Relaxed structures: MgZnO2

In MgZnO2, one Zn atom in 8 (site 2 of 2) was replaced by Al, Cu or Ga. All runs used one cell of 32 atoms, in which the atoms and the lattice relaxed.

Al substituting for Zn (site 2 of 2) in MgZnO2 (P3m1), 1 in 8, relaxed in PBEsol:
{"group": "P3m1", "cell": {"a": 6.516, "c": 10.312}, "sites": [["Al", "1a", 0, 0, 0.4994], ["Mg", "1a", 0, 0, 0.9997], ["Mg", "1c", "2/3", "1/3", 0.2518], ["Mg", "3d", 0.0005, 0.5002, 0.0027], ["Mg", "3d", 0.1672, 0.3344, 0.2541], ["O", "1a", 0, 0, 0.3242], ["O", "1a", 0, 0, 0.8076], ["O", "1c", "2/3", "1/3", 0.0602], ["O", "1c", "2/3", "1/3", 0.5581], ["O", "3d", 0.0021, 0.501, 0.8089], ["O", "3d", 0.1534, 0.3068, 0.5502], ["O", "3d", 0.1654, 0.3307, 0.0629], ["O", "3d", 0.5002, 0.0004, 0.3072], ["Zn", "1c", "2/3", "1/3", 0.7515], ["Zn", "3d", 0.1669, 0.3337, 0.7498], ["Zn", "3d", 0.5014, 0.0027, 0.4992]]}

Al substituting for Zn (site 2 of 2) in MgZnO2 (P3m1), 1 in 8, relaxed in r2SCAN:
{"group": "P3m1", "cell": {"a": 6.512, "c": 10.302}, "sites": [["Al", "1a", 0, 0, 0.4982], ["Mg", "1a", 0, 0, 0.0003], ["Mg", "1c", "2/3", "1/3", 0.2515], ["Mg", "3d", 0.0004, 0.5002, 0.0031], ["Mg", "3d", 0.1674, 0.3347, 0.2538], ["O", "1a", 0, 0, 0.3235], ["O", "1a", 0, 0, 0.8088], ["O", "1c", "2/3", "1/3", 0.0602], ["O", "1c", "2/3", "1/3", 0.5579], ["O", "3d", 0.0021, 0.501, 0.8098], ["O", "3d", 0.1523, 0.3046, 0.5496], ["O", "3d", 0.1654, 0.3308, 0.0629], ["O", "3d", 0.5002, 0.0004, 0.3067], ["Zn", "1c", "2/3", "1/3", 0.7516], ["Zn", "3d", 0.1667, 0.3335, 0.7499], ["Zn", "3d", 0.5011, 0.0021, 0.4995]]}

Cu substituting for Zn (site 2 of 2) in MgZnO2 (P3m1), 1 in 8, spin-polarized, relaxed in PBEsol:
{"group": "P3m1", "cell": {"a": 6.519, "c": 10.272}, "sites": [["Cu", "1a", 0, 0, 0.4991], ["Mg", "1a", 0, 0, 0.0042], ["Mg", "1c", "2/3", "1/3", 0.2532], ["Mg", "3d", 0.0002, 0.5001, 0.0028], ["Mg", "3d", 0.1666, 0.3333, 0.2539], ["O", "1a", 0, 0, 0.305], ["O", "1a", 0, 0, 0.8103], ["O", "1c", "2/3", "1/3", 0.0601], ["O", "1c", "2/3", "1/3", 0.5572], ["O", "3d", 0.0003, 0.5001, 0.8089], ["O", "3d", 0.1669, 0.3339, 0.0605], ["O", "3d", 0.1671, 0.3341, 0.5567], ["O", "3d", 0.5001, 0.0002, 0.3072], ["Zn", "1c", "2/3", "1/3", 0.7506], ["Zn", "3d", 0.1662, 0.3323, 0.7499], ["Zn", "3d", 0.5002, 0.0003, 0.4994]]}

Cu substituting for Zn (site 2 of 2) in MgZnO2 (P3m1), 1 in 8, spin-polarized, relaxed in r2SCAN:
{"group": "P3m1", "cell": {"a": 6.501, "c": 10.315}, "sites": [["Cu", "1a", 0, 0, 0.4962], ["Mg", "1a", 0, 0, 0.0052], ["Mg", "1c", "2/3", "1/3", 0.2527], ["Mg", "3d", 0.1669, 0.3338, 0.2519], ["Mg", "3d", 0.5, 0.0001, 0.0022], ["O", "1a", 0, 0, 0.3012], ["O", "1a", 0, 0, 0.8126], ["O", "1c", "2/3", "1/3", 0.0607], ["O", "1c", "2/3", "1/3", 0.5575], ["O", "3d", 0.0002, 0.5001, 0.3075], ["O", "3d", 0.166, 0.332, 0.5585], ["O", "3d", 0.1674, 0.3348, 0.0601], ["O", "3d", 0.5001, 0.0001, 0.81], ["Zn", "1c", "2/3", "1/3", 0.7502], ["Zn", "3d", 0.0002, 0.5001, 0.4993], ["Zn", "3d", 0.1658, 0.3317, 0.751]]}

Ga substituting for Zn (site 2 of 2) in MgZnO2 (P3m1), 1 in 8, relaxed in PBEsol:
{"group": "P3m1", "cell": {"a": 6.531, "c": 10.345}, "sites": [["Ga", "1a", 0, 0, 0.5012], ["Mg", "1a", 0, 0, 0.0001], ["Mg", "1c", "2/3", "1/3", 0.2515], ["Mg", "3d", 0.1677, 0.3354, 0.2525], ["Mg", "3d", 0.5001, 0.0002, 0.0027], ["O", "1a", 0, 0, 0.3172], ["O", "1a", 0, 0, 0.8081], ["O", "1c", "2/3", "1/3", 0.0604], ["O", "1c", "2/3", "1/3", 0.5577], ["O", "3d", 0.0007, 0.5004, 0.8098], ["O", "3d", 0.1603, 0.3206, 0.5539], ["O", "3d", 0.1658, 0.3315, 0.0617], ["O", "3d", 0.5002, 0.0003, 0.3064], ["Zn", "1c", "2/3", "1/3", 0.7507], ["Zn", "3d", 0.1673, 0.3345, 0.7519], ["Zn", "3d", 0.5018, 0.0035, 0.498]]}

Ga substituting for Zn (site 2 of 2) in MgZnO2 (P3m1), 1 in 8, relaxed in r2SCAN:
{"group": "P3m1", "cell": {"a": 6.527, "c": 10.337}, "sites": [["Ga", "1a", 0, 0, 0.5004], ["Mg", "1a", 0, 0, 0.0006], ["Mg", "1c", "2/3", "1/3", 0.2511], ["Mg", "3d", 0.1678, 0.3355, 0.2521], ["Mg", "3d", 0.5001, 0.0002, 0.0031], ["O", "1a", 0, 0, 0.3166], ["O", "1a", 0, 0, 0.8092], ["O", "1c", "2/3", "1/3", 0.0603], ["O", "1c", "2/3", "1/3", 0.5576], ["O", "3d", 0.0008, 0.5004, 0.8107], ["O", "3d", 0.1595, 0.319, 0.5534], ["O", "3d", 0.1658, 0.3315, 0.0617], ["O", "3d", 0.5002, 0.0003, 0.3058], ["Zn", "1c", "2/3", "1/3", 0.7511], ["Zn", "3d", 0.1672, 0.3344, 0.752], ["Zn", "3d", 0.5016, 0.0032, 0.4981]]}
